Relaxed structures: Mn2Co3Pt4Ni3

In Mn2Co3Pt4Ni3, one Pt atom in 16 (site 3 of 3) was replaced by Ga or Ir. All runs used one cell of 48 atoms, in which the atoms and the lattice relaxed.

Ga substituting for Pt (site 3 of 3) in Mn2Co3Pt4Ni3 (P2/m), 1 in 16, spin-polarized, relaxed in PBEsol:
{"group": "C2/m", "cell": {"a": 10.464, "b": 10.599, "c": 11.018, "beta": 103.7}, "sites": [["Co", "8j", 0.1663, 0.1254, 0.1704], ["Co", "8j", 0.167, 0.3743, 0.1713], ["Co", "8j", 0.2498, 0.375, 0.4996], ["Ga", "2b", 0, 0.5, 0], ["Mn", "4i", 0.0843, 0.5, 0.3367], ["Mn", "4i", 0.0847, 0, 0.3374], ["Mn", "8j", 0.0841, 0.2502, 0.3372], ["Ni", "4h", 0, 0.125, 0.5], ["Ni", "4h", 0, 0.375, 0.5], ["Ni", "8j", 0.076, 0.1253, 0.8286], ["Ni", "8j", 0.0764, 0.376, 0.8292], ["Pt", "2a", 0, 0, 0], ["Pt", "4e", 0.25, 0.25, 0], ["Pt", "4g", 0, 0.2532, 0], ["Pt", "4i", 0.1666, 0, 0.6646], ["Pt", "4i", 0.1669, 0.5, 0.6647], ["Pt", "4i", 0.2461, 0.5, 0.0013], ["Pt", "8j", 0.1673, 0.2501, 0.6643]]}

Ir substituting for Pt (site 3 of 3) in Mn2Co3Pt4Ni3 (P2/m), 1 in 16, spin-polarized, relaxed in PBEsol:
{"group": "C2/m", "cell": {"a": 10.503, "b": 10.631, "c": 10.965, "beta": 103.84}, "sites": [["Co", "8j", 0.1654, 0.377, 0.1695], ["Co", "8j", 0.1658, 0.1245, 0.1701], ["Co", "8j", 0.2498, 0.1258, 0.5], ["Ir", "2b", 0, 0.5, 0], ["Mn", "4i", 0.0847, 0, 0.3381], ["Mn", "4i", 0.0851, 0.5, 0.3387], ["Mn", "8j", 0.0844, 0.2501, 0.3365], ["Ni", "4h", 0, 0.1257, 0.5], ["Ni", "4h", 0, 0.3738, 0.5], ["Ni", "8j", 0.0752, 0.3773, 0.8289], ["Ni", "8j", 0.0762, 0.1248, 0.8289], ["Pt", "2a", 0, 0, 0], ["Pt", "4e", 0.25, 0.25, 0], ["Pt", "4g", 0, 0.2512, 0], ["Pt", "4i", 0.1664, 0, 0.6639], ["Pt", "4i", 0.1669, 0.5, 0.6634], ["Pt", "4i", 0.2489, 0.5, 0.9996], ["Pt", "8j", 0.1672, 0.2499, 0.6654]]}
